Cs2RbBr3 (I4/mmm)

This crystal was modelled from Cs2RbCl3 (I4/mmm; itself made from CsCl by substitution) by replacing Cl by Br.

Method
The geometry is from PBE (our DFT code, 420 eV cutoff) under symmetry constraints. Single-point runs followed with the hybrid HSE06@PBE (GPAW) and r2SCAN+D4+SOC (our DFT code). Values from the machine-learned potential SevenNet-l3i5 follow a separate relaxation.

The formation energy's elemental references include the Br2 molecule.

Structure
data_Cs2RbBr3
_symmetry_space_group_name_H-M 'I4/mmm'
_symmetry_Int_Tables_number 139
_cell_length_a 5.152
_cell_length_b 5.152
_cell_length_c 21.792
_cell_angle_alpha 90
_cell_angle_beta 90
_cell_angle_gamma 90
loop_
_atom_site_label
_atom_site_fract_x
_atom_site_fract_y
_atom_site_fract_z
Br1 0 0 0.5
Br2 0 0 0.1625
Rb1 0 0 0
Cs1 0 0 0.3339

Cs has 6 Br at 3.62 to 3.73 Å; Rb has 6 Br at 3.54 to 3.64 Å.

Stability
At 0 K, PBE finds no imaginary vibration at the zone centre.

Properties
Band gap (eV): PBE gives 4.21, HSE06@PBE gives 5.30, r2SCAN+D4+SOC gives 4.62
Formation energy (eV/atom): PBE gives −1.860, SevenNet-l3i5 gives −1.862
Volume per atom (Å³): PBE gives 48.20, SevenNet-l3i5 gives 48.46
Mean static permittivity: PBE gives 6.4
Bulk modulus (GPa): PBE gives 11, SevenNet-l3i5 gives 10
Harmonic-mean electron mass (m_e): PBE gives 0.393
Mean electronic permittivity: PBE gives 2.49

In PBE the gap is direct; the valence edge is mainly Br p; the conduction edge is mainly Cs s and Rb s. Local-orbital PBEsol in the program SIESTA disagrees on the volume per atom, giving 44.57 Å³.

Computing times, on virtual CPUs of a shared Intel Xeon (Granite Rapids) server
Method | k-points | One run
PBE (our DFT code) | 5×5×5 | 75 s on 1 CPU
r2SCAN+D4+SOC (our DFT code) | 5×5×5 | 4.8 min on 2 CPUs
HSE06@PBE (GPAW) | 3×3×3 | not given
SevenNet-l3i5 | n/a | under 1 s on 1 CPU
One run is the wall time to compute the 6-atom cell from scratch, at fixed geometry with those k-points, plus any analysis of its bands, orbitals and charges, which differs between methods.